Relaxed structures: Ca2Ir2GaSi

One point defect at a time was put into Ca2Ir2GaSi: O interstitial; H interstitial. The perfect cell has 24 atoms. Its lattice was held, and the atoms relaxed.

Ca2Ir2GaSi (P4mm), relaxed in r2SCAN+D3(BJ):
{"group": "P4mm", "cell": {"a": 4.182, "c": 6.837}, "sites": [["Ca", "1a", 0, 0, 0.9999], ["Ca", "1b", 0.5, 0.5, 0.647], ["Ga", "1a", 0, 0, 0.5254], ["Ir", "2c", 0, 0.5, 0.3155], ["Si", "1b", 0.5, 0.5, 0.1456]]}

A neutral O interstitial in Ca2Ir2GaSi (P4mm), 24-atom cell, relaxed in r2SCAN:
25
Lattice="0 8.3975 0 -8.3975 0 0 4.1987 4.1987 6.9315" pbc="T T T"
O -1.845 2.031 0.335
Ca -6.36 2.031 2.393
Ca -6.374 6.23 2.361
Ca -2.146 6.23 2.391
Ca -2.151 2.031 2.496
Ga -4.235 4.092 3.223
Ga -4.235 8.367 3.223
Ga -0.083 4.119 3.26
Ga -0.083 8.34 3.26
Ir 2.047 4.106 4.636
Ir -4.215 6.23 4.574
Ir 2.047 8.353 4.636
Ir -2.165 4.133 4.708
Ir -0.064 6.23 4.687
Ir -2.165 8.326 4.708
Ir -4.265 10.428 4.714
Ir -0.06 10.428 4.709
Si 2.08 6.23 5.618
Si -2.168 6.23 5.848
Si -2.175 10.428 5.89
Si 2.043 10.428 5.855
Ca -0.023 4.161 6.855
Ca 4.022 4.271 6.885
Ca 4.022 8.189 6.885
Ca -0.023 8.298 6.855

A neutral O interstitial in Ca2Ir2GaSi (P4mm), 24-atom cell, relaxed in PBEsol:
25
Lattice="0 8.3325 0 -8.3325 0 0 4.1662 4.1662 6.8972" pbc="T T T"
O -1.796 2.015 0.347
Ca -6.325 6.181 2.344
Ca -6.313 2.015 2.365
Ca -2.131 6.181 2.364
Ca -2.137 2.015 2.483
Ga -4.204 4.059 3.187
Ga -0.083 4.088 3.227
Ga -4.204 8.304 3.187
Ga -0.083 8.275 3.227
Ir -4.176 6.181 4.543
Ir 2.031 4.068 4.609
Ir 2.031 8.295 4.609
Ir -2.151 4.102 4.685
Ir -0.069 6.181 4.662
Ir -2.151 8.261 4.685
Ir -4.236 10.348 4.691
Ir -0.06 10.348 4.687
Si 2.066 6.181 5.596
Si -2.153 6.181 5.845
Si -2.161 10.348 5.879
Si 2.025 10.348 5.853
Ca -0.027 4.126 6.83
Ca -0.027 8.237 6.83
Ca 3.992 4.238 6.86
Ca 3.992 8.125 6.86

A neutral O interstitial in Ca2Ir2GaSi (P4mm), 24-atom cell, relaxed in r2SCAN+D3(BJ):
25
Lattice="0 8.3633 0 -8.3633 0 0 4.1817 4.1817 6.8369" pbc="T T T"
O -1.847 2.023 0.336
Ca -6.334 2.023 2.334
Ca -6.349 6.204 2.302
Ca -2.138 6.204 2.333
Ca -2.146 2.023 2.477
Ga -4.216 4.074 3.16
Ga -0.084 4.1 3.196
Ga -4.216 8.335 3.16
Ga -0.084 8.308 3.196
Ir -4.192 6.204 4.505
Ir 2.039 4.083 4.564
Ir -0.071 6.204 4.614
Ir 2.039 8.326 4.564
Ir -2.156 4.119 4.651
Ir -2.156 8.29 4.651
Ir -4.25 10.386 4.657
Ir -0.057 10.386 4.652
Si 2.07 6.204 5.529
Si -2.159 6.204 5.799
Si -2.165 10.386 5.837
Si 2.035 10.386 5.805
Ca -0.011 4.154 6.778
Ca 4.003 4.256 6.806
Ca 4.003 8.153 6.806
Ca -0.011 8.254 6.778

A neutral H interstitial in Ca2Ir2GaSi (P4mm), 24-atom cell, relaxed in r2SCAN:
25
Lattice="0 8.3975 0 -8.3975 0 0 4.1987 4.1987 6.9315" pbc="T T T"
Ca -4.199 0.123 0.038
Ca -4.199 4.076 0.038
H -4.199 2.099 1.246
Ca -6.178 2.099 2.407
Ca -2.219 2.099 2.407
Ca -6.29 6.298 2.46
Ca -2.108 6.298 2.46
Ga 0 4.155 3.293
Ga 0 8.441 3.293
Ga -4.199 4.212 3.355
Ga -4.199 8.384 3.355
Ir -2.094 4.193 4.743
Ir 2.094 4.193 4.743
Ir 0 6.298 4.68
Ir -2.094 8.403 4.743
Ir 2.094 8.403 4.743
Ir -4.199 6.298 4.752
Ir -4.199 10.497 4.794
Ir 0 10.497 4.757
Si -2.093 6.298 5.859
Si 2.093 6.298 5.859
Si -2.073 10.497 5.916
Si 2.073 10.497 5.916
Ca -4.199 4.223 6.915
Ca -4.199 8.374 6.915

A neutral H interstitial in Ca2Ir2GaSi (P4mm), 24-atom cell, relaxed in PBEsol:
25
Lattice="0 8.3325 0 -8.3325 0 0 4.1662 4.1662 6.8972" pbc="T T T"
Ca -4.166 0.108 0.044
Ca -4.166 4.059 0.044
H -4.166 2.083 1.24
Ca -6.146 2.083 2.385
Ca -2.186 2.083 2.385
Ca -6.239 6.249 2.439
Ca -2.094 6.249 2.439
Ga 0 4.127 3.26
Ga -4.166 4.172 3.316
Ga -4.166 8.327 3.316
Ga 0 8.372 3.26
Ir -2.078 4.161 4.718
Ir 2.078 4.161 4.718
Ir -4.166 6.249 4.726
Ir 0 6.249 4.658
Ir -2.078 8.338 4.718
Ir 2.078 8.338 4.718
Ir 0 10.416 4.729
Ir -4.166 10.416 4.769
Si -2.074 6.249 5.856
Si 2.074 6.249 5.856
Si -2.058 10.416 5.907
Si 2.058 10.416 5.907
Ca -4.166 4.189 6.89
Ca -4.166 8.31 6.89

A neutral H interstitial in Ca2Ir2GaSi (P4mm), 24-atom cell, relaxed in r2SCAN+D3(BJ):
25
Lattice="0 8.3633 0 -8.3633 0 0 4.1817 4.1817 6.8369" pbc="T T T"
Ca 0 0.025 0
Ca 0 4.157 0
Ca -4.182 0.116 0.05
Ca -4.182 4.065 0.05
H -4.182 2.091 1.232
Ca -6.161 2.091 2.357
Ca -2.202 2.091 2.357
Ca -6.263 6.273 2.405
Ca -2.101 6.273 2.405
Ga 0 4.139 3.229
Ga 0 8.406 3.229
Ga -4.182 4.193 3.289
Ga -4.182 8.352 3.289
Ir 0 6.273 4.614
Ir -2.086 4.176 4.678
Ir 2.086 4.176 4.678
Ir -4.182 6.273 4.686
Ir -2.086 8.369 4.678
Ir 2.086 8.369 4.678
Ir -4.182 10.454 4.733
Ir 0 10.454 4.692
Si -2.085 6.273 5.801
Si 2.085 6.273 5.801
Si -2.064 10.454 5.859
Si 2.064 10.454 5.859
